Relaxed structures: CsAu

Hydrostatic pressure was applied to CsAu. The atoms and the lattice relaxed at each pressure.

CsAu (Pm-3m), relaxed in PBE+D3(BJ) (SIESTA):
{"group": "Pm-3m", "cell": {"a": 4.114}, "sites": [["Au", "1b", 0.5, 0.5, 0.5], ["Cs", "1a", 0, 0, 0]]}

CsAu (Pm-3m), at 2 GPa, relaxed in r2SCAN (VASP):
{"group": "Pm-3m", "cell": {"a": 4.129}, "sites": [["Au", "1b", 0.5, 0.5, 0.5], ["Cs", "1a", 0, 0, 0]]}

CsAu (Pm-3m), at 2 GPa, relaxed in PBE (GPAW):
{"group": "Pm-3m", "cell": {"a": 4.184}, "sites": [["Au", "1b", 0.5, 0.5, 0.5], ["Cs", "1a", 0, 0, 0]]}

CsAu (Pm-3m), at 2 GPa, relaxed in PBE+D3(BJ) (SIESTA):
{"group": "Pm-3m", "cell": {"a": 4.004}, "sites": [["Au", "1b", 0.5, 0.5, 0.5], ["Cs", "1a", 0, 0, 0]]}

CsAu (Pm-3m), at 4 GPa, relaxed in r2SCAN (VASP):
{"group": "Pm-3m", "cell": {"a": 4.032}, "sites": [["Au", "1b", 0.5, 0.5, 0.5], ["Cs", "1a", 0, 0, 0]]}

CsAu (Pm-3m), at 4 GPa, relaxed in PBE (GPAW):
{"group": "Pm-3m", "cell": {"a": 4.068}, "sites": [["Au", "1b", 0.5, 0.5, 0.5], ["Cs", "1a", 0, 0, 0]]}

CsAu (Pm-3m), at 4 GPa, relaxed in PBE+D3(BJ) (SIESTA):
{"group": "Pm-3m", "cell": {"a": 3.925}, "sites": [["Au", "1b", 0.5, 0.5, 0.5], ["Cs", "1a", 0, 0, 0]]}

CsAu (Pm-3m), at 6 GPa, relaxed in r2SCAN (VASP):
{"group": "Pm-3m", "cell": {"a": 3.959}, "sites": [["Au", "1b", 0.5, 0.5, 0.5], ["Cs", "1a", 0, 0, 0]]}

CsAu (Pm-3m), at 6 GPa, relaxed in PBEsol (VASP):
{"group": "Pm-3m", "cell": {"a": 3.876}, "sites": [["Au", "1b", 0.5, 0.5, 0.5], ["Cs", "1a", 0, 0, 0]]}

CsAu (Pm-3m), at 6 GPa, relaxed in PBE (GPAW):
{"group": "Pm-3m", "cell": {"a": 3.984}, "sites": [["Au", "1b", 0.5, 0.5, 0.5], ["Cs", "1a", 0, 0, 0]]}

CsAu (Pm-3m), at 6 GPa, relaxed in PBE+D3(BJ) (SIESTA):
{"group": "Pm-3m", "cell": {"a": 3.868}, "sites": [["Au", "1b", 0.5, 0.5, 0.5], ["Cs", "1a", 0, 0, 0]]}

CsAu (Pm-3m), at 8 GPa, relaxed in r2SCAN (VASP):
{"group": "Pm-3m", "cell": {"a": 3.902}, "sites": [["Au", "1b", 0.5, 0.5, 0.5], ["Cs", "1a", 0, 0, 0]]}

CsAu (Pm-3m), at 8 GPa, relaxed in PBE (GPAW):
{"group": "Pm-3m", "cell": {"a": 3.92}, "sites": [["Au", "1b", 0.5, 0.5, 0.5], ["Cs", "1a", 0, 0, 0]]}

CsAu (Pm-3m), at 8 GPa, relaxed in PBE+D3(BJ) (SIESTA):
{"group": "Pm-3m", "cell": {"a": 3.821}, "sites": [["Au", "1b", 0.5, 0.5, 0.5], ["Cs", "1a", 0, 0, 0]]}
